Relaxed structures: Hf5ZrN6

A uniaxial stress strained Hf5ZrN6 along [0001]. Positive strain is tensile. The atoms and the rest of the lattice relaxed, so that the only stress is the imposed one.

Hf5ZrN6 (P-62m), +0.75% uniaxial strain along [0001], relaxed in PBE:
{"group": "P-62m", "cell": {"a": 5.475, "c": 5.5}, "sites": [["Hf", "2d", "1/3", "2/3", 0.5], ["Hf", "3f", 0, 0.6676, 0], ["N", "6i", 0, 0.3366, 0.2489], ["Zr", "1b", 0, 0, 0.5]]}

Hf5ZrN6 (P-62m), +1.5% uniaxial strain along [0001], relaxed in PBE:
{"group": "P-62m", "cell": {"a": 5.467, "c": 5.541}, "sites": [["Hf", "2d", "1/3", "2/3", 0.5], ["Hf", "3f", 0, 0.6675, 0], ["N", "6i", 0, 0.3365, 0.2489], ["Zr", "1b", 0, 0, 0.5]]}

Hf5ZrN6 (P-62m), +2.25% uniaxial strain along [0001], relaxed in PBE:
{"group": "P-62m", "cell": {"a": 5.46, "c": 5.582}, "sites": [["Hf", "2d", "1/3", "2/3", 0.5], ["Hf", "3f", 0, 0.6675, 0], ["N", "6i", 0, 0.3365, 0.2488], ["Zr", "1b", 0, 0, 0.5]]}

Hf5ZrN6 (P-62m), +2.25% uniaxial strain along [0001], other dimensions held, relaxed in PBE:
{"group": "P-62m", "cell": {"a": 5.482, "c": 5.582}, "sites": [["Hf", "2d", "1/3", "2/3", 0.5], ["Hf", "3f", 0, 0.6675, 0], ["N", "6i", 0, 0.3366, 0.2488], ["Zr", "1b", 0, 0, 0.5]]}
